Relaxed structures: Ag2CdSnSe4

The amount of Cl in Ag2CdSnSe4 was varied, by putting it in place of one Se atom (site 1 of 4) in cells of 32, 16 and 8 atoms. In each cell the atoms and the lattice relaxed.

Ag2CdSnSe4 (Pm), relaxed in vdW-DF3-opt2 (Quantum ESPRESSO):
{"group": "Pm", "cell": {"a": 7.057, "b": 4.262, "c": 7.449, "beta": 90.4}, "sites": [["Ag", "1a", 0.0153, 0, 0.9858], ["Ag", "1a", 0.5285, 0, 0.3526], ["Cd", "1b", 0.9886, 0.5, 0.4875], ["Se", "1a", 0.3876, 0, 0.0045], ["Se", "1a", 0.8913, 0, 0.3125], ["Se", "1b", 0.3749, 0.5, 0.5003], ["Se", "1b", 0.8765, 0.5, 0.8273], ["Sn", "1b", 0.5131, 0.5, 0.8188]]}

Ag2CdSnSe4 (Pm), relaxed in r2SCAN+D3(BJ)-ATM (our DFT code):
{"group": "Pm", "cell": {"a": 7.035, "b": 4.207, "c": 7.525, "beta": 90.49}, "sites": [["Ag", "1a", 0.0159, 0, 0.9874], ["Ag", "1a", 0.5302, 0, 0.3546], ["Cd", "1b", 0.9858, 0.5, 0.487], ["Se", "1a", 0.3909, 0, 0.0009], ["Se", "1a", 0.8929, 0, 0.3104], ["Se", "1b", 0.3725, 0.5, 0.5091], ["Se", "1b", 0.8732, 0.5, 0.8222], ["Sn", "1b", 0.5144, 0.5, 0.8177]]}

Ag2CdSnSe4 (Pm), relaxed in LDA (CP2K):
{"group": "Pm", "cell": {"a": 6.935, "b": 4.214, "c": 7.285, "beta": 90.29}, "sites": [["Ag", "1a", 0.0111, 0, 0.9886], ["Ag", "1a", 0.5257, 0, 0.3446], ["Cd", "1b", 0.994, 0.5, 0.4907], ["Se", "1a", 0.384, 0, 0.0025], ["Se", "1a", 0.8911, 0, 0.3179], ["Se", "1b", 0.3795, 0.5, 0.4955], ["Se", "1b", 0.8771, 0.5, 0.8319], ["Sn", "1b", 0.5133, 0.5, 0.8175]]}

Cl substituting for Se (site 1 of 4) in Ag2CdSnSe4 (Pm), 6.25% Cl, relaxed in r2SCAN (our DFT code):
32
Lattice="-6.9507 0 7.375 7.0905 0 7.514 7.0206 8.6756 0.0695" pbc="T T T"
Se 6.138 6.646 1.351
Cd -0.02 2.294 3.749
Se 2.661 2.102 3.754
Se 2.738 6.45 3.767
Cd 7 6.382 3.819
Ag -3.459 0 4.791
Ag 3.724 4.234 4.895
Cl -0.66 0 4.969
Ag 3.773 0 4.974
Se -0.714 4.348 5.101
Se 6.307 4.328 5.17
Ag -6.76 0 7.283
Se -4.119 0 7.416
Se 2.751 0 7.531
Se 2.799 4.341 7.532
Ag 7.161 4.186 7.641
Se 9.819 4.335 7.602
Ag 0.14 4.489 7.571
Ag 0.104 0 7.763
Se -0.794 2.253 8.676
Se 6.226 6.423 8.746
Se 6.208 2.03 8.795
Sn -3.344 2.179 8.76
Sn 3.656 2.167 8.818
Sn 3.676 6.496 8.829
Sn 10.676 6.509 8.888
Cd 0.071 2.205 11.216
Se 2.808 2.226 11.211
Se 2.731 6.574 11.199
Cd 7.091 6.471 11.286
Ag 3.794 4.441 12.34
Se -0.601 0 12.399

Cl substituting for Se (site 1 of 4) in Ag2CdSnSe4 (Pm), 6.25% Cl, relaxed in PBEsol (our DFT code):
32
Lattice="-6.8805 0 7.2494 7.0039 0 7.372 6.9422 8.6308 0.0613" pbc="T T T"
Se 6.106 6.621 1.295
Cd -0.016 2.284 3.691
Se 2.641 2.104 3.752
Cd 6.926 6.347 3.753
Se 2.714 6.418 3.752
Ag -3.402 0 4.699
Ag 3.664 4.23 4.836
Cl -0.678 0 4.883
Ag 3.703 0 4.883
Se -0.722 4.343 5.007
Se 6.22 4.288 5.068
Ag -6.695 0 7.154
Se -4.108 0 7.255
Se 2.69 0 7.361
Se 2.724 4.325 7.364
Se 9.667 4.306 7.425
Ag 0.12 4.473 7.447
Ag 7.062 4.158 7.509
Ag 0.095 0 7.612
Se -0.756 2.24 8.471
Se 6.186 6.391 8.532
Se 6.168 2.01 8.606
Sn -3.315 2.165 8.612
Sn 3.606 2.158 8.654
Sn 3.627 6.466 8.674
Sn 10.548 6.472 8.715
Cd 0.071 2.186 10.992
Se 2.776 2.213 11.063
Cd 7.014 6.445 11.053
Se 2.703 6.527 11.063
Ag 3.725 4.401 12.146
Se -0.628 0 12.163

Cl substituting for Se (site 1 of 4) in Ag2CdSnSe4 (Pm), 6.25% Cl, relaxed in LDA (CP2K):
32
Lattice="-6.8453 0 7.1695 6.9456 0 7.2695 6.8954 8.5636 0.05" pbc="T T T"
Se 6.041 6.577 1.261
Cd -0.001 2.299 3.63
Se 2.63 2.102 3.705
Cd 6.895 6.264 3.68
Se 2.693 6.391 3.71
Ag -3.286 0 4.658
Cl -0.656 0 4.825
Ag 3.645 0 4.824
Ag 3.631 4.224 4.779
Se 6.168 4.24 5.01
Se -0.728 4.324 4.96
Ag -6.65 0 7.086
Se -4.089 0 7.165
Se 2.648 0 7.264
Se 2.68 4.297 7.268
Se 9.576 4.266 7.318
Ag 0.065 0 7.42
Ag 6.996 4.135 7.438
Ag 0.101 4.428 7.388
Se -0.778 2.205 8.357
Se 6.117 6.359 8.407
Se 6.091 1.986 8.481
Sn -3.308 2.149 8.506
Sn 3.556 2.142 8.541
Sn 3.588 6.415 8.556
Sn 10.451 6.421 8.591
Cd 0.065 2.156 10.852
Se 2.743 2.173 10.929
Cd 6.961 6.407 10.902
Se 2.68 6.462 10.925
Se -0.668 0 12.024
Ag 3.681 4.34 11.998

Cl substituting for Se (site 1 of 4) in Ag2CdSnSe4 (Pm), 12.5% Cl, relaxed in r2SCAN (our DFT code):
16
Lattice="-6.9404 -4.485 -0.0944 6.9404 -4.485 0.0944 0.0966 4.485 7.3017" pbc="T T T"
Ag -6.685 -4.485 -0.055
Se -4.073 -4.485 -0.019
Se 2.617 -4.485 0.152
Ag -0.046 -4.485 0.416
Se -0.849 -6.832 1.19
Sn -3.428 -2.221 1.216
Se -0.849 -2.138 1.19
Sn 3.512 -2.264 1.31
Cd 0.041 -6.585 3.661
Cd 0.041 -2.386 3.661
Se -4.224 -2.273 3.664
Se 2.717 -2.212 3.759
Ag -3.389 0 4.645
Cl -0.593 0 4.772
Ag 3.624 0 4.889
Se -0.721 -4.485 4.959

Cl substituting for Se (site 1 of 4) in Ag2CdSnSe4 (Pm), 12.5% Cl, relaxed in PBEsol (our DFT code):
16
Lattice="-6.8651 -4.4415 -0.0842 6.8651 -4.4415 0.0842 0.0861 4.4415 7.2047" pbc="T T T"
Ag -6.624 -4.441 -0.036
Se 2.563 -4.441 0.11
Ag -0.036 -4.441 0.418
Se -0.813 -6.761 1.149
Se -0.813 -2.122 1.149
Sn -3.4 -2.201 1.21
Sn 3.465 -2.24 1.294
Cd 0.039 -6.507 3.609
Cd 0.039 -2.376 3.609
Se -4.177 -2.237 3.671
Se 2.689 -2.205 3.755
Ag -3.295 0 4.589
Cl -0.601 0 4.708
Ag 3.55 0 4.809
Se -0.753 -4.441 4.913
Se -3.97 0 7.153

Cl substituting for Se (site 1 of 4) in Ag2CdSnSe4 (Pm), 12.5% Cl, relaxed in LDA (CP2K):
16
Lattice="-6.81 -4.4094 -0.0595 6.81 -4.4094 0.0595 0.0607 4.4094 7.1008" pbc="T T T"
Se -4.054 -4.409 -0.022
Ag -6.604 -4.409 0.055
Se 2.533 -4.409 0.092
Ag -0.061 -4.409 0.245
Se -0.826 -6.681 1.124
Se -0.826 -2.138 1.124
Sn -3.384 -2.183 1.207
Sn 3.426 -2.227 1.267
Cd 0.045 -6.415 3.554
Cd 0.045 -2.404 3.554
Se -4.141 -2.19 3.646
Se 2.669 -2.22 3.706
Ag -3.183 0 4.58
Cl -0.569 0 4.662
Ag 3.471 0 4.71
Se -0.797 -4.409 4.883

Cl substituting for Se (site 1 of 4) in Ag2CdSnSe4 (Pm), 25% Cl, relaxed in r2SCAN (our DFT code):
8
Lattice="0 4.8652 0 -6.6874 0 -0.0711 0.0735 0 6.8422" pbc="T T T"
Se -4.053 0 0.258
Ag -0.02 0 0.312
Se -0.808 2.433 0.942
Sn -3.429 2.433 1.05
Cd -6.503 2.433 3.276
Se -3.913 2.433 3.639
Cl -0.55 0 4.325
Ag -3.423 0 4.504

Cl substituting for Se (site 1 of 4) in Ag2CdSnSe4 (Pm), 25% Cl, relaxed in PBEsol (our DFT code):
8
Lattice="0 4.7931 0 -6.627 0 -0.0566 0.0586 0 6.7904" pbc="T T T"
Se -4.051 0 0.221
Ag -0.028 0 0.289
Se -0.795 2.397 0.929
Sn -3.418 2.397 1.06
Cd -6.442 2.397 3.26
Se -3.876 2.397 3.652
Cl -0.578 0 4.32
Ag -3.345 0 4.484

Cl substituting for Se (site 1 of 4) in Ag2CdSnSe4 (Pm), 25% Cl, relaxed in vdW-DF3-opt2 (Quantum ESPRESSO):
8
Lattice="0 4.9065 0 -6.6308 0 -0.0321 0.0348 0 6.6763" pbc="T T T"
Se -4.069 0 0.31
Ag -0.078 0 0.27
Se -0.802 2.453 0.844
Sn -3.432 2.453 1.061
Cd -6.438 2.453 3.224
Se -3.86 2.453 3.676
Cl -0.578 0 4.174
Ag -3.354 0 4.429

Cl substituting for Se (site 1 of 4) in Ag2CdSnSe4 (Pm), 25% Cl, relaxed in r2SCAN+D3(BJ)-ATM (our DFT code):
8
Lattice="0 4.8825 0 -6.6192 0 -0.0576 0.0603 0 6.7179" pbc="T T T"
Se -4.024 0 0.295
Ag -0.049 0 0.292
Se -0.799 2.441 0.883
Sn -3.408 2.441 1.04
Cd -6.438 2.441 3.232
Se -3.859 2.441 3.628
Cl -0.549 0 4.212
Ag -3.377 0 4.431

Cl substituting for Se (site 1 of 4) in Ag2CdSnSe4 (Pm), 25% Cl, relaxed in LDA (CP2K):
8
Lattice="0 4.7482 0 -6.5745 0 -0.0351 0.037 0 6.6955" pbc="T T T"
Se -4.046 0 0.234
Ag -0.054 0 0.236
Se -0.806 2.374 0.893
Sn -3.392 2.374 1.072
Cd -6.403 2.374 3.24
Se -3.844 2.374 3.631
Cl -0.595 0 4.275
Ag -3.271 0 4.449
